Trigonal Ge7S2SeTe4 from first principles

The starting structure is that of GeTe (Fm-3m), with 2/7 of the Te replaced by S and 1/7 of the Te replaced by Se in one ordered arrangement.

Our DFT code relaxed the cell in r2SCAN, with our DFT code's soft PAW datasets, plane waves to 500 eV, Gaussian smearing of 0.1 eV. That geometry also served for the hybrid HSE06 (our DFT code). A copy was also relaxed with PBEsol (our DFT code).

Computing times, on virtual CPUs of a shared AMD EPYC server
Method | k-points | One run
r2SCAN (our DFT code) | 10×10×10 | 3.7 min on 6 CPUs
r2SCAN (VASP) | 10×10×10 | not given
PBEsol (our DFT code) | 10×10×10 | 1.8 min on 4 CPUs
SCAN (VASP) | 10×10×10 | not given
HSE06 (our DFT code) | 5×5×5 | 69 s on 12 CPUs
r2SCANh (our DFT code) | 4×4×4 | 92 s on 8 CPUs
One run is the wall time to compute the 14-atom cell from scratch, at fixed geometry with those k-points, plus any analysis of its bands, orbitals and charges, which differs between methods. Semilocal runs correct the energies, forces and stresses of r2SCANh (our DFT code) for a coarse k-mesh, and a single run's time leaves them out.

Spin-orbit coupling is left out of the properties listed below, though the crystal holds Te. The formation energy's elemental references include the S8 molecule.

The crystal is trigonal (R3m). Its primitive cell in POSCAR format:
Ge7S2SeTe4
1.0
2.0185 3.4962 0
-2.0185 3.4962 0
0 -2.3308 25.1342
S Ge Se Te
2 7 1 4
Direct
0.9306 0.9306 0.7917
0.5038 0.5038 0.5114
0.9952 0.9952 0.9857
0.2785 0.2785 0.8355
0.5692 0.5692 0.7076
0.8518 0.8518 0.5554
0.1427 0.1427 0.4282
0.43 0.43 0.29
0.7125 0.7125 0.1375
0.7924 0.7924 0.3771
0.6419 0.6419 0.9257
0.2157 0.2157 0.6471
0.0765 0.0765 0.2296
0.3592 0.3592 0.0775

Property | Method and value
Band gap (eV) | r2SCAN gives 0.28, HSE06 gives 0.42, PBEsol gives 0.21
Formation energy (eV/atom) | r2SCAN gives −0.064, PBEsol gives −0.149
Volume per atom (Å³) | r2SCAN gives 25.34, PBEsol gives 23.42
Highest TO phonon at Γ (cm⁻¹) | PBEsol gives 231

The polar vibrations of monochalcogenides of Ge, Sn or Pb are sensitive to the pseudopotential, the basis and, with a narrow gap or none, the k-mesh. Under one functional, two programs can differ on them by tens of cm⁻¹, and even on whether the cell is stable, so a difference between methods needn't come from the functional. At 0 K, PBEsol finds it unstable against strain.